Relaxed structures: NpGa2

Superlattices of NpGa2 and NpAl2 were built with (0001) interfaces. Each has n planes of Ga and then n of Al, and n was varied. Each stands free: its atoms and lattice relaxed, so the two kinds of layer share one in-plane lattice. The two pure crystals are given unstrained, in the same structure.

NpGa2 (P6/mmm), spin-polarized, unstable to distortion according to a learned potential, relaxed in PBEsol:
{"group": "P6/mmm", "cell": {"a": 4.729, "c": 2.77}, "sites": [["Ga", "2d", "1/3", "2/3", 0.5], ["Np", "1a", 0, 0, 0]]}

NpAlGa (P6/mmm), 2 + 2 superlattice, spin-polarized, relaxed in PBEsol:
{"group": "P6/mmm", "cell": {"a": 4.739, "c": 11.095}, "sites": [["Al", "4h", "1/3", "2/3", 0.127], ["Ga", "4h", "1/3", "2/3", 0.3766], ["Np", "1a", 0, 0, 0], ["Np", "1b", 0, 0, 0.5], ["Np", "2e", 0, 0, 0.2604]]}
